Triclinic AlGaBi2V4O16 from first principles

This crystal was built from InVO4 (P2/c) by making a 2 + 2 superlattice of In and Ga (001) planes, then replacing In by Bi, then replacing 50% of the Ga by Al in an ordered pattern.

VASP relaxed the cell in r2SCAN, with PBE PAW potentials (O, Al, V_sv, Ga_d, Bi_d), a 520 eV cutoff, Gaussian smearing of 0.02 eV. That geometry also served for the hybrid HSE06 (VASP).

Computing times, on virtual CPUs of a shared Intel Xeon server
Method | k-points | One run
r2SCAN (VASP) | 4×4×2 | 4 min on 6 CPUs
LAK (VASP) | 4×4×2 | 5.7 min on 6 CPUs
PBE0 (VASP) | 3×2×1 | 5.3 min on 12 CPUs
HSE06 (VASP) | 3×2×1 | 4.9 min on 12 CPUs
One run is the wall time to compute the 24-atom cell from scratch, at fixed geometry with those k-points, plus any analysis of its bands, orbitals and charges, which differs between methods.

Spin-orbit coupling is left out of the properties listed below, though the crystal holds Bi.

The crystal is triclinic (P1). Its primitive cell in extended XYZ format, in Å:
24
Lattice="4.7676 0.4722 0.0273 0.5623 5.908 0.3626 -0.3329 0.5871 9.967" pbc="T T T"
O 1.525 0.982 0.757
O 1.122 1.466 5.26
O 3.872 5.556 5.004
O 3.505 5.956 9.653
O 3.546 1.585 2.441
O 3.622 1.206 6.639
O 1.381 5.812 3.735
O 1.487 5.422 7.967
O 1.05 2.814 2.737
O 1.702 2.578 7.691
O 3.239 4.387 2.602
O 3.894 4.103 7.647
O 3.491 2.923 4.704
O 3.321 3.199 10.018
O 1.659 3.742 0.36
O 1.553 4.052 5.615
V 2.705 4.663 4.243
V 2.678 4.671 9.029
V 2.324 2.28 1.385
V 2.291 2.324 6.062
Al 0.05 1.59 3.679
Bi -0.114 1.604 8.45
Bi 5.12 5.336 1.919
Ga 4.942 5.358 6.684

At 0 K, the machine-learned potential PET-MAD-S 1.6+D3(BJ) finds no imaginary vibration in a supercell of 48 atoms.

Property | r2SCAN | HSE06
Band gap (eV) | 2.17 | 3.11
Formation energy (eV/atom) | −2.312 | n/a
Volume per atom (Å³) | 11.55 | n/a

In r2SCAN the gap is nearly direct in this ordered cell; the valence edge is mainly O p; the conduction edge is mainly V d.